Relaxed structures: MgPb2SnSe4

In MgPb2SnSe4 at 3 GPa, every Se atom was replaced by S or Te. Each began in the structure of MgPb2SnSe4, and the atoms and the lattice relaxed at 3 GPa within its symmetry.

MgPb2SnSe4 (C2/m), at 3 GPa, relaxed in rMS-RPBEl (VASP):
{"group": "C2/m", "cell": {"a": 13.895, "b": 4.152, "c": 7.231, "beta": 100.19}, "sites": [["Mg", "2a", 0, 0, 0], ["Pb", "4i", 0.2493, 0, 0.7539], ["Se", "4i", 0.1103, 0.5, 0.8866], ["Se", "4i", 0.1173, 0, 0.3548], ["Sn", "2d", 0, 0.5, 0.5]]}

MgPb2SnSe4 (C2/m), at 3 GPa, relaxed in optB88-vdW (SIESTA):
{"group": "C2/m", "cell": {"a": 13.98, "b": 4.186, "c": 7.284, "beta": 100.29}, "sites": [["Mg", "2a", 0, 0, 0], ["Pb", "4i", 0.2457, 0, 0.7519], ["Se", "4i", 0.1096, 0.5, 0.89], ["Se", "4i", 0.1176, 0, 0.3509], ["Sn", "2d", 0, 0.5, 0.5]]}

MgPb2SnS4 (C2/m), at 3 GPa, relaxed in HSE06 (our DFT code):
{"group": "C2/m", "cell": {"a": 13.344, "b": 3.984, "c": 6.986, "beta": 100.59}, "sites": [["Mg", "2a", 0, 0, 0], ["Pb", "4i", 0.2481, 0.5, 0.2434], ["S", "4i", 0.1094, 0.5, 0.8897], ["S", "4i", 0.1153, 0, 0.3488], ["Sn", "2d", 0, 0.5, 0.5]]}

MgPb2SnS4 (C2/m), at 3 GPa, relaxed in PBEsol (our DFT code):
{"group": "C2/m", "cell": {"a": 13.248, "b": 3.951, "c": 6.902, "beta": 100.36}, "sites": [["Mg", "2a", 0, 0, 0], ["Pb", "4i", 0.2494, 0, 0.7545], ["S", "4i", 0.1089, 0.5, 0.8884], ["S", "4i", 0.1161, 0, 0.3518], ["Sn", "2d", 0, 0.5, 0.5]]}

MgPb2SnS4 (C2/m), at 3 GPa, relaxed in r2SCAN (our DFT code):
{"group": "C2/m", "cell": {"a": 13.378, "b": 3.984, "c": 6.989, "beta": 100.6}, "sites": [["Mg", "2a", 0, 0, 0], ["Pb", "4i", 0.2488, 0.5, 0.2443], ["S", "4i", 0.1092, 0.5, 0.8896], ["S", "4i", 0.1151, 0, 0.3491], ["Sn", "2d", 0, 0.5, 0.5]]}

MgPb2SnS4 (C2/m), at 3 GPa, relaxed in rMS-RPBEl (VASP):
{"group": "C2/m", "cell": {"a": 13.444, "b": 4.004, "c": 7.008, "beta": 100.48}, "sites": [["Mg", "2a", 0, 0, 0], ["Pb", "4i", 0.2484, 0.5, 0.244], ["S", "4i", 0.1094, 0.5, 0.8889], ["S", "4i", 0.1155, 0, 0.3501], ["Sn", "2d", 0, 0.5, 0.5]]}

MgPb2SnTe4 (C2/m), at 3 GPa, relaxed in HSE06 (our DFT code):
{"group": "C2/m", "cell": {"a": 14.654, "b": 4.388, "c": 7.576, "beta": 99.76}, "sites": [["Mg", "2a", 0, 0, 0], ["Pb", "4i", 0.2468, 0, 0.7509], ["Sn", "2d", 0, 0.5, 0.5], ["Te", "4i", 0.1123, 0.5, 0.8839], ["Te", "4i", 0.1187, 0, 0.3593]]}

MgPb2SnTe4 (C2/m), at 3 GPa, relaxed in PBEsol (our DFT code):
{"group": "C2/m", "cell": {"a": 14.535, "b": 4.356, "c": 7.494, "beta": 99.63}, "sites": [["Mg", "2a", 0, 0, 0], ["Pb", "4i", 0.246, 0, 0.75], ["Sn", "2d", 0, 0.5, 0.5], ["Te", "4i", 0.1125, 0.5, 0.8836], ["Te", "4i", 0.1188, 0, 0.3598]]}

MgPb2SnTe4 (C2/m), at 3 GPa, relaxed in r2SCAN (our DFT code):
{"group": "C2/m", "cell": {"a": 14.702, "b": 4.398, "c": 7.599, "beta": 99.83}, "sites": [["Mg", "2a", 0, 0, 0], ["Pb", "4i", 0.2469, 0, 0.7507], ["Sn", "2d", 0, 0.5, 0.5], ["Te", "4i", 0.1124, 0.5, 0.8836], ["Te", "4i", 0.1185, 0, 0.3595]]}

MgPb2SnTe4 (C2/m), at 3 GPa, relaxed in rMS-RPBEl (VASP):
{"group": "C2/m", "cell": {"a": 14.684, "b": 4.396, "c": 7.575, "beta": 99.7}, "sites": [["Mg", "2a", 0, 0, 0], ["Pb", "4i", 0.2476, 0, 0.751], ["Sn", "2d", 0, 0.5, 0.5], ["Te", "4i", 0.1128, 0.5, 0.8828], ["Te", "4i", 0.1187, 0, 0.3607]]}

MgPb2SnTe4 (C2/m), at 3 GPa, relaxed in optB88-vdW (SIESTA):
{"group": "C2/m", "cell": {"a": 14.811, "b": 4.433, "c": 7.669, "beta": 99.92}, "sites": [["Mg", "2a", 0, 0, 0], ["Pb", "4i", 0.2443, 0, 0.7492], ["Sn", "2d", 0, 0.5, 0.5], ["Te", "4i", 0.1121, 0.5, 0.8869], ["Te", "4i", 0.119, 0, 0.356]]}
